Relaxed structures: CdHg2Zn3Te6

In CdHg2Zn3Te6, every Te atom was replaced by O, S or Se. Each began in the structure of CdHg2Zn3Te6, and the atoms and the lattice relaxed within its symmetry.

CdHg2Zn3Te6 (Cm), relaxed in PBE+D3 (CP2K):
{"group": "Cm", "cell": {"a": 23.369, "b": 4.459, "c": 7.345, "beta": 90.02}, "sites": [["Cd", "2a", 0.2164, 0, 0.9979], ["Hg", "2a", 0.2779, 0.5, 0.5037], ["Hg", "2a", 0.3948, 0.5, 0.01], ["Te", "2a", 0.0559, 0.5, 0.3636], ["Te", "2a", 0.1039, 0, 0.8624], ["Te", "2a", 0.2137, 0, 0.3817], ["Te", "2a", 0.2798, 0.5, 0.8877], ["Te", "2a", 0.395, 0.5, 0.3931], ["Te", "2a", 0.4515, 0, 0.8593], ["Zn", "2a", 0.0558, 0.5, 0.9973], ["Zn", "2a", 0.106, 0, 0.4969], ["Zn", "2a", 0.4493, 0, 0.4963]]}

CdHg2Zn3O6 (Cm), relaxed in PBE+D3 (CP2K):
{"group": "Cm", "cell": {"a": 18.813, "b": 3.402, "c": 5.524, "beta": 90.39}, "sites": [["Cd", "2a", 0.209, 0, 0.006], ["Hg", "2a", 0.2843, 0.5, 0.5245], ["Hg", "2a", 0.3909, 0.5, 0.0148], ["O", "2a", 0.0563, 0.5, 0.6329], ["O", "2a", 0.0991, 0, 0.1345], ["O", "2a", 0.2044, 0, 0.6008], ["O", "2a", 0.2767, 0.5, 0.0989], ["O", "2a", 0.4035, 0.5, 0.5867], ["O", "2a", 0.4614, 0, 0.1462], ["Zn", "2a", 0.0559, 0.5, 0.9995], ["Zn", "2a", 0.1031, 0, 0.5], ["Zn", "2a", 0.4556, 0, 0.5052]]}

CdHg2Zn3S6 (Cm), relaxed in PBE+D3 (CP2K):
{"group": "Cm", "cell": {"a": 20.944, "b": 3.953, "c": 6.497, "beta": 90.08}, "sites": [["Cd", "2a", 0.2147, 0, 0.9979], ["Hg", "2a", 0.2799, 0.5, 0.4956], ["Hg", "2a", 0.3943, 0.5, 0.0053], ["S", "2a", 0.0558, 0.5, 0.3641], ["S", "2a", 0.102, 0, 0.863], ["S", "2a", 0.2103, 0, 0.386], ["S", "2a", 0.2794, 0.5, 0.8887], ["S", "2a", 0.3978, 0.5, 0.3968], ["S", "2a", 0.4543, 0, 0.8566], ["Zn", "2a", 0.0559, 0.5, 0.999], ["Zn", "2a", 0.1044, 0, 0.4993], ["Zn", "2a", 0.4511, 0, 0.4978]]}

CdHg2Zn3Se6 (Cm), relaxed in PBE+D3 (CP2K):
{"group": "Cm", "cell": {"a": 21.898, "b": 4.148, "c": 6.827, "beta": 90.05}, "sites": [["Cd", "2a", 0.2155, 0, 0.9966], ["Hg", "2a", 0.2782, 0.5, 0.5007], ["Hg", "2a", 0.3954, 0.5, 0.0106], ["Se", "2a", 0.0557, 0.5, 0.3626], ["Se", "2a", 0.1029, 0, 0.8615], ["Se", "2a", 0.2112, 0, 0.383], ["Se", "2a", 0.28, 0.5, 0.8896], ["Se", "2a", 0.3964, 0.5, 0.3977], ["Se", "2a", 0.4534, 0, 0.8573], ["Zn", "2a", 0.0562, 0.5, 0.9972], ["Zn", "2a", 0.1046, 0, 0.4969], ["Zn", "2a", 0.4506, 0, 0.4964]]}
